Relaxed structures: TaWN2

In TaWN2, one Ta atom in 6 (site 2 of 2) was replaced by Ru or Bi. All runs used one cell of 24 atoms, in which the atoms and the lattice relaxed.

Ru substituting for Ta (site 2 of 2) in TaWN2 (Pmm2), 1 in 6, relaxed in r2SCAN:
{"group": "Amm2", "cell": {"a": 8.682, "b": 5.74, "c": 10.073}, "sites": [["N", "4d", 0, 0.2463, 0.3365], ["N", "4e", 0.5, 0.2337, 0.0692], ["N", "8f", 0.1642, 0.2493, 0.5856], ["N", "8f", 0.3241, 0.2383, 0.3317], ["Ru", "2b", 0.5, 0, 0.7779], ["Ta", "2b", 0.5, 0, 0.2452], ["Ta", "4c", 0.3317, 0, 0.9934], ["Ta", "4c", 0.3326, 0, 0.5012], ["W", "2a", 0, 0, 0.5008], ["W", "2a", 0, 0, 0.9997], ["W", "4c", 0.1601, 0, 0.7499], ["W", "4c", 0.1628, 0, 0.2533]]}

Ru substituting for Ta (site 2 of 2) in TaWN2 (Pmm2), 1 in 6, relaxed in PBE:
{"group": "Amm2", "cell": {"a": 8.723, "b": 5.77, "c": 10.113}, "sites": [["N", "4d", 0, 0.248, 0.3367], ["N", "4e", 0.5, 0.2336, 0.0688], ["N", "8f", 0.1644, 0.2492, 0.5858], ["N", "8f", 0.3241, 0.2377, 0.3318], ["Ru", "2b", 0.5, 0, 0.7744], ["Ta", "2b", 0.5, 0, 0.2451], ["Ta", "4c", 0.3318, 0, 0.9933], ["Ta", "4c", 0.3327, 0, 0.5014], ["W", "2a", 0, 0, 0.0001], ["W", "2a", 0, 0, 0.5014], ["W", "4c", 0.1612, 0, 0.7502], ["W", "4c", 0.1626, 0, 0.2537]]}

Bi substituting for Ta (site 2 of 2) in TaWN2 (Pmm2), 1 in 6, relaxed in r2SCAN:
{"group": "Amm2", "cell": {"a": 8.78, "b": 5.894, "c": 10.101}, "sites": [["Bi", "2b", 0.5, 0, 0.7493], ["N", "4d", 0, 0.2368, 0.1636], ["N", "4e", 0.5, 0.2228, 0.4338], ["N", "8f", 0.1615, 0.2491, 0.9136], ["N", "8f", 0.3177, 0.2228, 0.1636], ["Ta", "2b", 0.5, 0, 0.2527], ["Ta", "4c", 0.3244, 0, 0.0009], ["Ta", "4c", 0.3268, 0, 0.5025], ["W", "2a", 0, 0, 0.5009], ["W", "2a", 0, 0, 0.9964], ["W", "4c", 0.1516, 0, 0.7474], ["W", "4c", 0.1601, 0, 0.2477]]}

Bi substituting for Ta (site 2 of 2) in TaWN2 (Pmm2), 1 in 6, relaxed in PBE:
{"group": "Amm2", "cell": {"a": 8.831, "b": 5.916, "c": 10.159}, "sites": [["Bi", "2b", 0.5, 0, 0.7496], ["N", "4d", 0, 0.2376, 0.1635], ["N", "4e", 0.5, 0.223, 0.4341], ["N", "8f", 0.1615, 0.2489, 0.9136], ["N", "8f", 0.3173, 0.2229, 0.1636], ["Ta", "2b", 0.5, 0, 0.2528], ["Ta", "4c", 0.3243, 0, 0.0009], ["Ta", "4c", 0.3266, 0, 0.5024], ["W", "2a", 0, 0, 0.5007], ["W", "2a", 0, 0, 0.9963], ["W", "4c", 0.1521, 0, 0.7477], ["W", "4c", 0.1599, 0, 0.2475]]}
